Relaxed structures: Cu2S

In strained Cu2S, one S atom in 8 was replaced by P or Cl. All runs used one cell of 24 atoms, in which the atoms and the lattice normal to the strained plane relaxed.

Cu2S (I41/amd), under +0.75% of biaxial strain in the (001) plane, relaxed in PBEsol (VASP):
{"group": "I4_1/amd", "origin": 2, "cell": {"a": 6.906, "c": 3.723}, "sites": [["Cu", "8d", 0, 0, 0.5], ["S", "4a", 0, 0.25, 0.875]]}

P substituting for S in Cu2S (I41/amd), under +0.75% of biaxial strain in the (001) plane, 1 in 8, relaxed in PBEsol (VASP):
{"group": "I-42m", "cell": {"a": 9.767, "c": 7.411}, "sites": [["Cu", "8i", 0.1163, 0.1163, 0.2094], ["Cu", "8i", 0.1304, 0.1304, 0.6786], ["Cu", "16j", 0.1214, 0.3701, 0.0661], ["P", "2b", 0, 0, 0.5], ["S", "2a", 0, 0, 0], ["S", "4d", 0, 0.5, 0.25], ["S", "8i", 0.2499, 0.2499, 0.8794]]}

Cl substituting for S in Cu2S (I41/amd), under +0.75% of biaxial strain in the (001) plane, 1 in 8, relaxed in PBEsol (VASP):
{"group": "I-42m", "cell": {"a": 9.767, "c": 7.494}, "sites": [["Cl", "2a", 0, 0, 0], ["Cu", "8i", 0.1273, 0.1273, 0.3199], ["Cu", "8i", 0.128, 0.128, 0.795], ["Cu", "16j", 0.1215, 0.3734, 0.9347], ["S", "2b", 0, 0, 0.5], ["S", "4d", 0, 0.5, 0.25], ["S", "8i", 0.2438, 0.2438, 0.1144]]}
